Crystal record: La2Zn3 (I4/mmm)

La2Zn3 was built from La2Au3 (I4/mmm) by replacing Au by Zn.

The geometry is from r2SCAN (our DFT code, 500 eV cutoff) under symmetry constraints. Values from PBEsol (our DFT code) follow a separate relaxation.

Computing times, on virtual CPUs of a shared Intel Xeon server
Method | k-points | One run
r2SCAN (our DFT code) | 9×9×9 | 77 s on 1 CPU
PBEsol (our DFT code) | 9×9×9 | 49 s on 1 CPU
mBEEF (VASP) | 9×9×9 | not given
r2SCAN+SOC (our DFT code) | 9×9×9 | 83 s on 2 CPUs
HSE06 (our DFT code) | 7×7×7 | 58 s on 4 CPUs
HISS+SOC (our DFT code) | 7×7×7 | 2.2 min on 16 CPUs
One run is the wall time to compute the 5-atom cell from scratch, at fixed geometry with those k-points, plus any analysis of its bands, orbitals and charges, which differs between methods.

A machine-learned potential finds that this structure, once disturbed, distorts and gains at least 74 meV per atom. The plasma energy is the unscreened one, from the bands' slopes on the Fermi surface, which was sampled on a fine grid of its own, and not on the k-mesh. It is not the plasmon's energy, which is shifted by transitions between bands. Among metals that have been measured, Drude fits to optical data mostly come within 10% of such values for simple and noble metals. They are up to about 40% lower for transition metals and their compounds, and lower still for strongly correlated ones. The mean over directions is a root mean square, and can be far from the value in any one direction: here the values in the basal plane and along c differ by a factor of up to 1.7. The product ρλ of resistivity and mean free path follows from the Fermi surface alone, which was sampled on a fine grid of its own, and not on the k-mesh. It assumes one mean free path λ for all electrons, and gives neither ρ nor λ by itself. The smaller it is, the less resistivity a thin film's or wire's surfaces add. As a guide to real films it is rough: among metals that have been measured, fits to resistivity against thickness match it for some, and are larger for most, at times tenfold. The mean over directions is a harmonic one, and can be far from the value in any one direction: here the values in the basal plane and along c differ by a factor of up to 2.1.

{"space_group": "I4/mmm (No. 139)", "abc_angstrom": [3.772, 3.772, 17.071], "angles": [90, 90, 90], "sites": [["La", "4e", 0, 0, 0.3943], ["Zn", "2a", 0, 0, 0], ["Zn", "4e", 0, 0, 0.2125]]}

At 0 K, PBEsol finds almost no stiffness against one strain.

Property | r2SCAN | PBEsol
Formation energy (eV/atom) | −0.226 | −0.189
Volume per atom (Å³) | 24.29 | 23.21
Drude plasma energy (mean over directions), in eV | 3.52 | 3.34
Resistivity times mean free path, ρλ (mean over directions), in 10⁻¹⁶ Ω m² | 21.7 | 22.0

It has no band gap in r2SCAN, and the states at the Fermi level are mainly La d. It has none in HSE06 or HISS+SOC either.